Relaxed structures: BeZnSe2

In BeZnSe2, one Zn atom in 8 was replaced by Al, In or Au. All runs used one cell of 32 atoms, in which the atoms and the lattice relaxed.

Al substituting for Zn in BeZnSe2 (I-42d), 1 in 8, spin-polarized, relaxed in PBE (GPAW):
{"group": "I-4", "cell": {"a": 7.797, "c": 21.454}, "sites": [["Al", "2b", 0, 0, 0.5], ["Be", "4e", 0, 0, 0.2501], ["Be", "4f", 0, 0.5, 0.5014], ["Be", "8g", 0.2486, 0.7504, 0.8746], ["Se", "8g", 0.016, 0.7285, 0.4374], ["Se", "8g", 0.0167, 0.2333, 0.1876], ["Se", "8g", 0.017, 0.734, 0.9373], ["Se", "8g", 0.017, 0.2331, 0.6874], ["Zn", "2a", 0, 0, 0], ["Zn", "2c", 0, 0.5, 0.25], ["Zn", "2d", 0, 0.5, 0.75], ["Zn", "8g", 0.2478, 0.2502, 0.8743]]}

In substituting for Zn in BeZnSe2 (I-42d), 1 in 8, spin-polarized, relaxed in PBE (GPAW):
{"group": "I-4", "cell": {"a": 7.835, "c": 21.663}, "sites": [["Be", "4e", 0, 0, 0.2531], ["Be", "4f", 0, 0.5, 0.0009], ["Be", "8g", 0.245, 0.2453, 0.1269], ["In", "2b", 0, 0, 0.5], ["Se", "8g", 0.016, 0.2286, 0.1905], ["Se", "8g", 0.0167, 0.7113, 0.4303], ["Se", "8g", 0.0169, 0.7339, 0.9379], ["Se", "8g", 0.0171, 0.2357, 0.6864], ["Zn", "2a", 0, 0, 0], ["Zn", "2c", 0, 0.5, 0.25], ["Zn", "2d", 0, 0.5, 0.75], ["Zn", "8g", 0.2445, 0.2469, 0.8731]]}

Au substituting for Zn in BeZnSe2 (I-42d), 1 in 8, spin-polarized, relaxed in PBE (GPAW):
{"group": "I-4", "cell": {"a": 7.738, "c": 21.791}, "sites": [["Au", "2b", 0, 0, 0.5], ["Be", "4e", 0, 0, 0.2518], ["Be", "4f", 0, 0.5, 0.501], ["Be", "8g", 0.2472, 0.2487, 0.1259], ["Se", "8g", 0.0156, 0.7222, 0.4338], ["Se", "8g", 0.0162, 0.2308, 0.1892], ["Se", "8g", 0.0171, 0.2345, 0.6869], ["Se", "8g", 0.0173, 0.7343, 0.9375], ["Zn", "2a", 0, 0, 0], ["Zn", "2c", 0, 0.5, 0.25], ["Zn", "2d", 0, 0.5, 0.75], ["Zn", "8g", 0.2472, 0.2487, 0.8741]]}
